Relaxed structures: Pb2ClF5

In Pb2ClF5, every Pb atom was replaced by Si, Ge or Sn. Each began in the structure of Pb2ClF5, and the atoms and the lattice relaxed within its symmetry.

Pb2ClF5 (I4mm), relaxed in PBEsol (our DFT code):
{"group": "I4mm", "cell": {"a": 6.263, "c": 9.919}, "sites": [["Cl", "2a", 0, 0, 0.761], ["F", "2a", 0, 0, 0.2185], ["F", "8c", 0.2381, 0.2381, 0.0134], ["Pb", "2a", 0, 0, 0.0071], ["Pb", "2a", 0, 0, 0.4597]]}

Pb2ClF5 (I4mm), relaxed in LDA (VASP):
{"group": "I4mm", "cell": {"a": 6.171, "c": 9.775}, "sites": [["Cl", "2a", 0, 0, 0.7567], ["F", "2a", 0, 0, 0.2207], ["F", "8c", 0.2415, 0.2415, 0.0146], ["Pb", "2a", 0, 0, 0.0061], ["Pb", "2a", 0, 0, 0.458]]}

Pb2ClF5 (I4mm), relaxed in optPBE-vdW (VASP):
{"group": "I4mm", "cell": {"a": 6.202, "c": 10.504}, "sites": [["Cl", "2a", 0, 0, 0.7732], ["F", "2a", 0, 0, 0.2086], ["F", "8c", 0.2444, 0.2444, 0.0183], ["Pb", "2a", 0, 0, 0.0066], ["Pb", "2a", 0, 0, 0.4383]]}

Pb2ClF5 (I4mm), relaxed in SCAN0 (VASP):
{"group": "I4mm", "cell": {"a": 6.202, "c": 9.972}, "sites": [["Cl", "2a", 0, 0, 0.7662], ["F", "2a", 0, 0, 0.2129], ["F", "8c", 0.2366, 0.2366, 0.0148], ["Pb", "2a", 0, 0, 0.0067], ["Pb", "2a", 0, 0, 0.4549]]}

Si2ClF5 (I4mm), unstable to distortion according to a learned potential, relaxed in r2SCAN (our DFT code):
{"group": "I4mm", "cell": {"a": 5.567, "c": 10.703}, "sites": [["Cl", "2a", 0, 0, 0.702], ["F", "2a", 0, 0, 0.1957], ["F", "8c", 0.2046, 0.2046, 0.0113], ["Si", "2a", 0, 0, 0.0487], ["Si", "2a", 0, 0, 0.5085]]}

Si2ClF5 (I4mm), unstable to distortion according to a learned potential, relaxed in HSE06 (our DFT code):
{"group": "I4mm", "cell": {"a": 5.583, "c": 11.378}, "sites": [["Cl", "2a", 0, 0, 0.6934], ["F", "2a", 0, 0, 0.1878], ["F", "8c", 0.2037, 0.2037, 0.0142], ["Si", "2a", 0, 0, 0.0496], ["Si", "2a", 0, 0, 0.5125]]}

Si2ClF5 (I4mm), unstable to distortion according to a learned potential, relaxed in SCAN0 (VASP):
{"group": "I4mm", "cell": {"a": 5.518, "c": 10.486}, "sites": [["Cl", "2a", 0, 0, 0.702], ["F", "2a", 0, 0, 0.1985], ["F", "8c", 0.2051, 0.2051, 0.0112], ["Si", "2a", 0, 0, 0.049], ["Si", "2a", 0, 0, 0.5057]]}

Si2ClF5 (I4mm), unstable to distortion according to a learned potential, relaxed in LDA (SIESTA) (doubtful: it relaxed to a cell whose proportions differ from the given one's by over 8%):
{"group": "I4mm", "cell": {"a": 5.45, "c": 9.515}, "sites": [["Cl", "2a", 0, 0, 0.7312], ["F", "2a", 0, 0, 0.2086], ["F", "8c", 0.2122, 0.2122, 0.0032], ["Si", "2a", 0, 0, 0.041], ["Si", "2a", 0, 0, 0.5065]]}

Ge2ClF5 (I4mm), unstable to distortion according to a learned potential, relaxed in SCAN0 (VASP):
{"group": "I4mm", "cell": {"a": 5.627, "c": 9.048}, "sites": [["Cl", "2a", 0, 0, 0.7602], ["F", "2a", 0, 0, 0.2081], ["F", "8c", 0.2254, 0.2254, 0.0084], ["Ge", "2a", 0, 0, 0.0145], ["Ge", "2a", 0, 0, 0.4837]]}

Ge2ClF5 (I4mm), unstable to distortion according to a learned potential, relaxed in HSE06 (VASP):
{"group": "I4mm", "cell": {"a": 5.681, "c": 9.144}, "sites": [["Cl", "2a", 0, 0, 0.7613], ["F", "2a", 0, 0, 0.2077], ["F", "8c", 0.2254, 0.2254, 0.0077], ["Ge", "2a", 0, 0, 0.0146], ["Ge", "2a", 0, 0, 0.4858]]}

Sn2ClF5 (I4mm), unstable to distortion according to a learned potential, relaxed in LDA (VASP):
{"group": "I4mm", "cell": {"a": 5.964, "c": 9.522}, "sites": [["Cl", "2a", 0, 0, 0.7601], ["F", "2a", 0, 0, 0.2164], ["F", "8c", 0.2364, 0.2364, 0.0139], ["Sn", "2a", 0, 0, 0.0079], ["Sn", "2a", 0, 0, 0.4598]]}

Sn2ClF5 (I4mm), unstable to distortion according to a learned potential, relaxed in r2SCAN (our DFT code):
{"group": "I4mm", "cell": {"a": 6.037, "c": 9.753}, "sites": [["Cl", "2a", 0, 0, 0.765], ["F", "2a", 0, 0, 0.2116], ["F", "8c", 0.2331, 0.2331, 0.0135], ["Sn", "2a", 0, 0, 0.0091], ["Sn", "2a", 0, 0, 0.4603]]}

Sn2ClF5 (I4mm), unstable to distortion according to a learned potential, relaxed in HSE06 (our DFT code):
{"group": "I4mm", "cell": {"a": 6.085, "c": 9.758}, "sites": [["Cl", "2a", 0, 0, 0.766], ["F", "2a", 0, 0, 0.2118], ["F", "8c", 0.231, 0.231, 0.012], ["Sn", "2a", 0, 0, 0.0098], ["Sn", "2a", 0, 0, 0.4645]]}

Sn2ClF5 (I4mm), unstable to distortion according to a learned potential, relaxed in SCAN0 (VASP):
{"group": "I4mm", "cell": {"a": 5.985, "c": 9.803}, "sites": [["Cl", "2a", 0, 0, 0.7689], ["F", "2a", 0, 0, 0.2083], ["F", "8c", 0.2338, 0.2338, 0.0146], ["Sn", "2a", 0, 0, 0.0084], ["Sn", "2a", 0, 0, 0.456]]}

Sn2ClF5 (I4mm), held on the lattice of Pb2ClF5, relaxed in PBEsol (our DFT code):
{"group": "I4mm", "cell": {"a": 6.263, "c": 9.92}, "sites": [["Cl", "2a", 0, 0, 0.765], ["F", "2a", 0, 0, 0.21], ["F", "8c", 0.2282, 0.2282, 0.0077], ["Sn", "2a", 0, 0, 0.0113], ["Sn", "2a", 0, 0, 0.483]]}

Sn2ClF5 (I4mm), held on the lattice of Pb2ClF5, relaxed in r2SCAN (our DFT code):
{"group": "I4mm", "cell": {"a": 6.242, "c": 10.035}, "sites": [["Cl", "2a", 0, 0, 0.767], ["F", "2a", 0, 0, 0.2059], ["F", "8c", 0.2275, 0.2275, 0.0083], ["Sn", "2a", 0, 0, 0.011], ["Sn", "2a", 0, 0, 0.4829]]}

Sn2ClF5 (I4mm), held on the lattice of Pb2ClF5, relaxed in HSE06 (our DFT code):
{"group": "I4mm", "cell": {"a": 6.266, "c": 10.058}, "sites": [["Cl", "2a", 0, 0, 0.7686], ["F", "2a", 0, 0, 0.2051], ["F", "8c", 0.2262, 0.2262, 0.0077], ["Sn", "2a", 0, 0, 0.0111], ["Sn", "2a", 0, 0, 0.4845]]}

Sn2ClF5 (I4mm), held on the lattice of Pb2ClF5, relaxed in SCAN0 (VASP):
{"group": "I4mm", "cell": {"a": 6.202, "c": 9.972}, "sites": [["Cl", "2a", 0, 0, 0.7694], ["F", "2a", 0, 0, 0.206], ["F", "8c", 0.2275, 0.2275, 0.0092], ["Sn", "2a", 0, 0, 0.0104], ["Sn", "2a", 0, 0, 0.4773]]}

Sn2ClF5 (I4mm), held on the lattice of Pb2ClF5, relaxed in LDA (SIESTA):
{"group": "I4mm", "cell": {"a": 6.179, "c": 9.932}, "sites": [["Cl", "2a", 0, 0, 0.7666], ["F", "2a", 0, 0, 0.2117], ["F", "8c", 0.2323, 0.2323, 0.0112], ["Sn", "2a", 0, 0, 0.01], ["Sn", "2a", 0, 0, 0.4669]]}
